Computed properties of ZrTaFe2Ir2Ga2 (P-4m2)

ZrTaFe2Ir2Ga2 was derived from HfTiFe2Ir2Ga2 (P-4m2) by replacing Hf by Zr, then replacing Ti by Ta.

GPAW relaxed the cell in PBEsol, with GPAW's PBE PAW data sets, plane waves to 550 eV, Gaussian smearing of 0.1 eV. A copy was also relaxed with the machine-learned potential MACE-MPA-0 and rMS-RPBEl (VASP).

Computing times, on virtual CPUs of a shared Intel Xeon server
Method | k-points | One run
PBEsol (GPAW) | 8×8×6 | 2.2 min on 8 CPUs
rMS-RPBEl (VASP) | 8×8×6 | not given
r2SCAN (VASP) | 8×8×6 | not given
MACE-MPA-0 | n/a | under 1 s on 1 CPU
PBEsol+DMFT (w2dynamics) | 10×10×6 | not given
One run is the wall time to compute the 8-atom cell from scratch, at fixed geometry with those k-points, plus any analysis of its bands, orbitals and charges, which differs between methods. DMFT's k-points and times are for primitive cells, which can have fewer atoms, and one run covers its bands and all the iterations of its loop.

rMS-RPBEl is a regularised meta-GGA “made simple”, meant for molecules on metals. The density of states is a broadened average over interpolated bands, and can be 20% or more from the value at the Fermi level itself. The spins were started parallel, and another order may lie lower.

The crystal is tetragonal (P-4m2). Its primitive cell in POSCAR format:
ZrTaFe2Ir2Ga2
1.0
0 -4.2276 0
4.2276 0 0
0 0 6.4037
Ta Fe Ga Zr Ir
1 2 2 1 2
Direct
0.5 0.5 0.5
0.5 0 0.2619
0 0.5 0.7381
0.5 0.5 0
0 0 0.5
0 0 0
0.5 0 0.7421
0 0.5 0.2579

Property | PBEsol | MACE-MPA-0 | rMS-RPBEl
Formation energy (eV/atom) | −0.492 | −0.454 | n/a
Spin moment per atom (μB) | 0.13 | n/a | 0.13
Volume per atom (Å³) | 14.31 | 14.77 | 14.51
Bulk modulus (GPa) | n/a | 198 | n/a
Density of states at E_F (states/eV per atom) | 0.33 | n/a | 0.21

It has no band gap in PBEsol. Dynamical mean-field theory (PBEsol+DMFT in w2dynamics; U = 6.6 eV and J = 0.82 eV on Fe d) describes the paramagnet at 600 K. Such results depend on U and J. The paramagnet is a metal whose quasiparticles are damped, so its mass enhancement is rough. It has a mass enhancement of 2.1 and no large unscreened d moment.

At 0 K, MACE-MPA-0 finds no imaginary vibration in a supercell of 64 atoms.